Relaxed structures: In3P2Sb

In In3P2Sb, one P atom in 8 (site 1 of 2) was replaced by O, As or Te. All runs used one cell of 24 atoms, in which the atoms and the lattice relaxed.

In3P2Sb (P3m1), relaxed in LDA (VASP):
{"group": "P3m1", "cell": {"a": 4.267, "c": 10.504}, "sites": [["In", "1a", 0, 0, 0.6877], ["In", "1b", "1/3", "2/3", 0.3143], ["In", "1c", "2/3", "1/3", 0.9999], ["P", "1a", 0, 0, 0.9271], ["P", "1c", "2/3", "1/3", 0.2414], ["Sb", "1b", "1/3", "2/3", 0.5796]]}

O substituting for P (site 1 of 2) in In3P2Sb (P3m1), 1 in 8, relaxed in LDA (VASP):
{"group": "P3m1", "cell": {"a": 8.428, "c": 10.425}, "sites": [["In", "1a", 0, 0, 0.9781], ["In", "1b", "1/3", "2/3", 0.6877], ["In", "1c", "2/3", "1/3", 0.3205], ["In", "3d", 0.1639, 0.3278, 0.3055], ["In", "3d", 0.3015, 0.1508, 0.7], ["In", "3d", 0.5008, 0.0016, 0.9958], ["O", "1a", 0, 0, 0.7673], ["P", "1c", "2/3", "1/3", 0.0776], ["P", "3d", 0.1646, 0.3292, 0.0653], ["P", "3d", 0.5017, 0.0033, 0.7546], ["Sb", "1b", "1/3", "2/3", 0.4159], ["Sb", "3d", 0.3278, 0.1639, 0.4298]]}

As substituting for P (site 1 of 2) in In3P2Sb (P3m1), 1 in 8, relaxed in LDA (VASP):
{"group": "P3m1", "cell": {"a": 8.559, "c": 10.528}, "sites": [["As", "1a", 0, 0, 0.7581], ["In", "1a", 0, 0, 0.0057], ["In", "1b", "1/3", "2/3", 0.6857], ["In", "1c", "2/3", "1/3", 0.3091], ["In", "3d", 0.0003, 0.5002, 0.0002], ["In", "3d", 0.1671, 0.3342, 0.3137], ["In", "3d", 0.3401, 0.17, 0.6837], ["P", "1c", "2/3", "1/3", 0.0706], ["P", "3d", 0.0005, 0.5002, 0.7589], ["P", "3d", 0.1673, 0.3345, 0.0745], ["Sb", "1b", "1/3", "2/3", 0.4216], ["Sb", "3d", 0.3351, 0.1675, 0.4188]]}

Te substituting for P (site 1 of 2) in In3P2Sb (P3m1), 1 in 8, relaxed in LDA (VASP):
{"group": "P3m1", "cell": {"a": 8.663, "c": 10.549}, "sites": [["In", "1a", 0, 0, 0.0273], ["In", "1b", "1/3", "2/3", 0.6867], ["In", "1c", "2/3", "1/3", 0.3068], ["In", "3d", 0.1686, 0.3373, 0.3153], ["In", "3d", 0.3663, 0.1831, 0.6767], ["In", "3d", 0.5006, 0.0011, 0.0023], ["P", "1c", "2/3", "1/3", 0.0686], ["P", "3d", 0.0028, 0.5014, 0.7602], ["P", "3d", 0.1687, 0.3375, 0.0752], ["Sb", "1b", "1/3", "2/3", 0.4232], ["Sb", "3d", 0.3357, 0.1678, 0.414], ["Te", "1a", 0, 0, 0.7566]]}
